Sc2CoFeO6 (R3)

This crystal was derived from Bi2MnFeO6 (R3; itself made from BiFeO3 by substitution) by replacing Bi by Sc, then replacing Mn by Co.

How was it computed?
We optimised the atoms and lattice with plane-wave PBE in Quantum ESPRESSO, keeping the symmetry. We then ran rev-vdW-DF2+U (VASP; U = 3 eV on Cr d, U = 4.5 eV on Mn d, U = 5.3 eV on Fe d, U = 5 eV on Co d, U = 5.3 eV on Ni d) on the result. For comparison we relaxed it with the machine-learned potential PET-OMat-S.

Computing times, on virtual CPUs of a shared server
Method | k-points | One run
PBE (Quantum ESPRESSO) | 7×7×7 | 3.8 min on 8 CPUs
rev-vdW-DF2+U (VASP) | 7×7×7 | not given
PET-OMat-S | n/a | under 1 s on 1 CPU
One run is the wall time to compute the 10-atom cell from scratch, at fixed geometry with those k-points, plus any analysis of its bands, orbitals and charges, which differs between methods.

The spins were started antiparallel, and another order may lie lower.

Where are the atoms?
The crystal is trigonal (R3). Its primitive cell in extended XYZ format, in Å:
10
Lattice="2.5523 1.4736 4.498 -2.5523 1.4736 4.498 0 -2.9471 4.498" pbc="T T T"
O -1.93 0.088 6.115
O 1.041 1.628 6.115
O 0.889 -1.715 6.115
O -0.914 1.244 8.355
O 1.534 0.17 8.355
O -0.62 -1.413 8.355
Co 0 0 9.621
Fe 0 0 2.877
Sc 0 0 6.824
Sc 0 0 0.066

What does the calculation predict?
Property | Method and value
Band gap (eV) | PBE gives 0.03, rev-vdW-DF2+U gives 1.49
Formation energy (eV/atom) | PBE gives −2.243
Spin moment per atom (μB) | PBE gives 0.10, rev-vdW-DF2+U gives 0.10
Volume per atom (Å³) | PBE gives 10.15, PET-OMat-S gives 10.65
Bulk modulus (GPa) | PET-OMat-S gives 176

The PBE gap is so narrow that the bands may be crossed or inverted.

What is known of its stability?
At 0 K, PET-OMat-S finds no imaginary vibration in a supercell of 80 atoms.